Relaxed structures: Ba2YNbO6

The outermost plane of O on both faces of a (110) film of Ba2YNbO6 was replaced by Se or Te. The film has 30 atoms in its cell. They relaxed, at the in-plane lattice that an earlier step gave it.

A (110) film of Ba2YNbO6, about 9 Å thick, relaxed in PBEsol (VASP):
30
Lattice="5.9523 0 0 0 8.4178 0 0 0 21.7545" pbc="T T F"
O 1.445 0 6.654
O 4.507 0 6.654
Nb 2.976 0 7.675
Ba 0 1.764 7.908
O 2.976 2.057 7.886
O 2.976 6.361 7.886
Ba 0 6.653 7.908
Y 2.976 4.209 8.125
O 1.573 0 9.342
O 4.38 0 9.342
O 1.378 4.209 9.436
O 4.574 4.209 9.436
Y 0 0 10.877
Ba 2.976 1.871 10.877
O 0 2.241 10.877
Nb 0 4.209 10.877
O 0 6.177 10.877
Ba 2.976 6.547 10.877
O 1.378 4.209 12.319
O 4.574 4.209 12.319
O 1.573 0 12.412
O 4.38 0 12.412
Y 2.976 4.209 13.63
Ba 0 1.764 13.846
Ba 0 6.653 13.846
O 2.976 2.057 13.868
O 2.976 6.361 13.868
Nb 2.976 0 14.08
O 1.445 0 15.1
O 4.507 0 15.1

A (110) film of Ba2YNbO6, about 9 Å thick, with Se for the outermost O, relaxed in PBEsol (VASP):
30
Lattice="5.9523 0 0 0 8.4178 0 0 0 21.4828" pbc="T T F"
Se 1.392 0 5.703
Se 4.56 0 5.703
Nb 2.976 0 7.707
Ba 0 1.937 7.897
O 2.976 2.016 7.922
Y 2.976 4.209 7.88
O 2.976 6.402 7.922
Ba 0 6.481 7.897
O 1.515 0 9.14
O 4.438 0 9.14
O 1.42 4.209 9.296
O 4.533 4.209 9.296
Y 0 0 10.741
Ba 2.976 2.029 10.741
O 0 2.228 10.741
Nb 0 4.209 10.741
O 0 6.19 10.741
Ba 2.976 6.389 10.741
O 1.42 4.209 12.187
O 4.533 4.209 12.187
O 1.515 0 12.342
O 4.438 0 12.342
Ba 0 1.937 13.585
O 2.976 2.016 13.56
Y 2.976 4.209 13.603
O 2.976 6.402 13.56
Ba 0 6.481 13.585
Nb 2.976 0 13.776
Se 1.392 0 15.78
Se 4.56 0 15.78

A (110) film of Ba2YNbO6, about 9 Å thick, with Te for the outermost O, relaxed in PBEsol (VASP):
30
Lattice="5.9523 0 0 0 8.4178 0 0 0 21.4828" pbc="T T F"
Te 1.448 0 5.408
Te 4.505 0 5.408
Nb 2.976 0 7.744
Ba 0 1.958 7.915
O 2.976 2.014 7.922
Y 2.976 4.209 7.854
O 2.976 6.404 7.922
Ba 0 6.46 7.915
O 1.516 0 9.14
O 4.436 0 9.14
O 1.423 4.209 9.289
O 4.529 4.209 9.289
Y 0 0 10.741
Ba 2.976 2.059 10.741
O 0 2.224 10.741
Nb 0 4.209 10.741
O 0 6.194 10.741
Ba 2.976 6.359 10.741
O 1.423 4.209 12.194
O 4.529 4.209 12.194
O 1.516 0 12.343
O 4.436 0 12.343
Ba 0 1.958 13.568
O 2.976 2.014 13.561
Y 2.976 4.209 13.629
O 2.976 6.404 13.561
Ba 0 6.46 13.568
Nb 2.976 0 13.738
Te 1.448 0 16.075
Te 4.505 0 16.075
